Orthorhombic Ir6Zn3AlGa2 from first principles

Ir6Zn3AlGa2 was built from Ir2ZnAl (P4/mmm) by replacing 66.7% of the Al by Ga in an ordered pattern.

Method
The geometry is from r2SCAN (500 eV cutoff) under symmetry constraints. Values from the hybrid HSE06, PBEsol and the machine-learned potential SevenNet-0 follow a separate relaxation.

Computing times, on virtual CPUs of a shared AMD EPYC server
Method | k-points | One run
r2SCAN | 8×6×8 | 2.5 min on 1 CPU
PBEsol | 8×6×8 | 69 s on 1 CPU
HSE06 | 8×6×8 | 76 s on 12 CPUs
SevenNet-0 | n/a | under 1 s on 1 CPU
One run is the wall time to compute the 12-atom cell from scratch, at fixed geometry with those k-points, plus any analysis of its bands, orbitals and charges, which differs between methods.

HSE06 tends to make a metal's bands too wide and its moments too large, so a GGA is often nearer to measurement. The density of states is a broadened average over interpolated bands, and can be 20% or more from the value at the Fermi level itself.

Structure
The crystal is orthorhombic (Cmmm). Its primitive cell in fractional coordinates:
a, b, c = 4.247, 6.016, 6.716 Å; α, β, γ = 90°, 108.43°, 90°
Al 0.5 0.5 0
Ga 0.8345 0.5 0.669
Ga 0.1655 0.5 0.331
Zn 0.5 0 0
Zn 0.8335 0 0.6669
Zn 0.1665 0 0.3331
Ir 0 0.746 0
Ir 0.3335 0.7454 0.6669
Ir 0.6665 0.7454 0.3331
Ir 0 0.254 0
Ir 0.3335 0.2546 0.6669
Ir 0.6665 0.2546 0.3331

Properties
Property | r2SCAN | HSE06 | PBEsol | SevenNet-0
Formation energy (eV/atom) | −0.485 | −0.592 | −0.413 | −0.392
Volume per atom (Å³) | 13.56 | 13.56 | 13.45 | 14.17
Bulk modulus (GPa) | 241 | n/a | 244 | 228
Density of states within 0.4 eV of E_F (states/eV per atom) | 0.25 | 0.18 | 0.29 | n/a
Shear modulus (GPa) | 112 | n/a | 110 | 36
Debye temperature from elasticity (K) | 376 | n/a | 372 | 218

It has no band gap in r2SCAN, and the states at the Fermi level are mainly Ir d. It has none in HSE06 either.

Stability
At 0 K, PBEsol finds no imaginary vibration at the zone centre.